Relaxed structures: BaSrHfTiO6

A uniaxial stress strained BaSrHfTiO6 along [001]. Positive strain is tensile. Indices refer to the conventional cell of the ordered crystal (Pmmm). On the tetragonal axes of the simpler crystal in which Sr and Ba aren't told apart, [001] is of the type <100>. The atoms and the rest of the lattice relaxed, so that the only stress is the imposed one.

BaSrHfTiO6 (Pmmm), -1% uniaxial strain along [001], relaxed in PBEsol:
{"group": "Pmmm", "cell": {"a": 4.06, "b": 5.634, "c": 5.706}, "sites": [["Ba", "1f", 0.5, 0.5, 0], ["Hf", "1g", 0, 0.5, 0.5], ["O", "1b", 0.5, 0, 0], ["O", "1h", 0.5, 0.5, 0.5], ["O", "4u", 0, 0.2399, 0.2457], ["Sr", "1d", 0.5, 0, 0.5], ["Ti", "1a", 0, 0, 0]]}

BaSrHfTiO6 (Pmmm), -2% uniaxial strain along [001], relaxed in PBEsol:
{"group": "Pmmm", "cell": {"a": 4.069, "b": 5.577, "c": 5.724}, "sites": [["Ba", "1f", 0.5, 0.5, 0], ["Hf", "1g", 0, 0.5, 0.5], ["O", "1b", 0.5, 0, 0], ["O", "1h", 0.5, 0.5, 0.5], ["O", "4u", 0, 0.24, 0.2455], ["Sr", "1d", 0.5, 0, 0.5], ["Ti", "1a", 0, 0, 0]]}

BaSrHfTiO6 (Pmmm), -3% uniaxial strain along [001], relaxed in PBEsol:
{"group": "Pmmm", "cell": {"a": 4.077, "b": 5.52, "c": 5.744}, "sites": [["Ba", "1f", 0.5, 0.5, 0], ["Hf", "1g", 0, 0.5, 0.5], ["O", "1b", 0.5, 0, 0], ["O", "1h", 0.5, 0.5, 0.5], ["O", "4u", 0, 0.2401, 0.2453], ["Sr", "1d", 0.5, 0, 0.5], ["Ti", "1a", 0, 0, 0]]}

BaSrHfTiO6 (Pmmm), -3% uniaxial strain along [001], other dimensions held, relaxed in PBEsol:
{"group": "Pmmm", "cell": {"a": 4.053, "b": 5.52, "c": 5.687}, "sites": [["Ba", "1f", 0.5, 0.5, 0], ["Hf", "1g", 0, 0.5, 0.5], ["O", "1b", 0.5, 0, 0], ["O", "1h", 0.5, 0.5, 0.5], ["O", "4u", 0, 0.2398, 0.2455], ["Sr", "1d", 0.5, 0, 0.5], ["Ti", "1a", 0, 0, 0]]}
